Relaxed structures: La2TaNbO8

In La2TaNbO8, one La atom in 4 (site 1 of 2) was replaced by Y or Lu. All runs used one cell of 24 atoms, in which the atoms and the lattice relaxed.

Y substituting for La (site 1 of 2) in La2TaNbO8 (P2), 1 in 4, relaxed in r2SCAN (VASP):
24
Lattice="-4.6972 0 -5.3928 5.2574 5.6506 -0.0255 5.2574 -5.6506 -0.0255" pbc="T T T"
La 0.566 4.325 -5.392
O -0.901 0.51 -4.639
O 4.389 0.587 -4.613
O 1.834 -3.245 -4.098
O 4.179 -2.5 -4.054
O 1.871 2.5 -4.147
O -1.021 -2.477 -3.967
O 1.739 -0.531 -3.507
O 6.947 -0.529 -3.421
Nb 2.895 -1.749 -2.731
La 0.28 1.338 -2.709
Y 5.537 1.35 -2.735
Nb 2.922 3.901 -2.713
O 4.127 -0.529 -2.048
O 4.078 5.119 -1.937
O 1.581 -2.477 -1.452
O 6.896 -2.5 -1.415
O 3.946 -3.151 -1.296
O 3.984 2.406 -1.345
O 6.686 0.587 -0.856
O 1.461 0.51 -0.779
La 5.251 -1.325 -0.052
Ta 2.629 1.761 -0.013
Ta 7.886 1.77 -0.038

Y substituting for La (site 1 of 2) in La2TaNbO8 (P2), 1 in 4, relaxed in PBEsol (VASP):
24
Lattice="-4.6571 0 -5.3384 5.2366 5.605 -0.0462 5.2366 -5.605 -0.0462" pbc="T T T"
La 0.584 4.29 -5.358
O -0.865 0.495 -4.613
O 4.403 0.57 -4.607
O 1.842 -3.205 -4.073
O 1.876 2.491 -4.121
O 4.187 -2.488 -4.043
O -0.995 -2.469 -3.942
O 1.735 -0.518 -3.482
O 6.925 -0.514 -3.418
Nb 2.894 -1.746 -2.722
La 0.29 1.328 -2.692
Y 5.526 1.339 -2.738
Nb 2.922 3.859 -2.708
O 4.128 -0.514 -2.059
O -1.156 -0.518 -1.902
O 1.574 -2.469 -1.443
O 6.866 -2.488 -1.434
O 3.974 2.4 -1.358
O 3.94 -3.114 -1.31
O 6.65 0.57 -0.87
O 1.444 0.495 -0.772
La 5.232 -1.315 -0.072
Ta 7.855 1.765 -0.069
Ta 2.618 1.756 -0.023

Lu substituting for La (site 1 of 2) in La2TaNbO8 (P2), 1 in 4, relaxed in r2SCAN (VASP):
24
Lattice="-4.6869 0 -5.3817 5.2418 5.6412 -0.0219 5.2418 -5.6412 -0.0219" pbc="T T T"
La 0.562 4.32 -5.37
O -0.903 0.5 -4.623
O 4.381 0.601 -4.578
O 1.815 -3.262 -4.069
O 4.157 -2.5 -4.05
O 1.862 2.501 -4.134
O -1.015 -2.466 -3.955
O 1.737 -0.523 -3.511
O 6.913 -0.521 -3.391
Nb 2.881 -1.744 -2.723
La 0.277 1.334 -2.702
Lu 5.519 1.336 -2.724
Nb 2.916 3.897 -2.703
O 4.126 -0.521 -2.056
O 4.059 5.118 -1.914
O 1.57 -2.466 -1.448
O 6.882 -2.5 -1.397
O 3.982 2.379 -1.357
O 3.935 -3.14 -1.291
O 6.657 0.601 -0.869
O 1.458 0.5 -0.781
La 5.234 -1.321 -0.055
Ta 2.621 1.752 -0.011
Ta 7.863 1.766 -0.033

Lu substituting for La (site 1 of 2) in La2TaNbO8 (P2), 1 in 4, relaxed in PBEsol (VASP):
24
Lattice="-4.6502 0 -5.3314 5.2226 5.5955 -0.0407 5.2226 -5.5955 -0.0407" pbc="T T T"
La 0.577 4.285 -5.339
O -0.87 0.484 -4.598
O 4.393 0.582 -4.572
O 1.866 2.491 -4.11
O 1.823 -3.22 -4.048
O 4.165 -2.488 -4.036
O -0.992 -2.457 -3.933
O 1.733 -0.509 -3.489
O 6.893 -0.506 -3.389
Nb 2.88 -1.739 -2.714
La 0.286 1.324 -2.686
Lu 5.509 1.326 -2.727
Nb 2.915 3.857 -2.698
O 4.125 -0.506 -2.064
O -1.161 -0.509 -1.883
O 1.564 -2.457 -1.439
O 6.853 -2.488 -1.417
O 3.972 2.375 -1.365
O 3.929 -3.105 -1.302
O 6.624 0.582 -0.882
O 1.442 0.484 -0.775
La 5.218 -1.311 -0.074
Ta 7.834 1.76 -0.061
Ta 2.611 1.745 -0.02
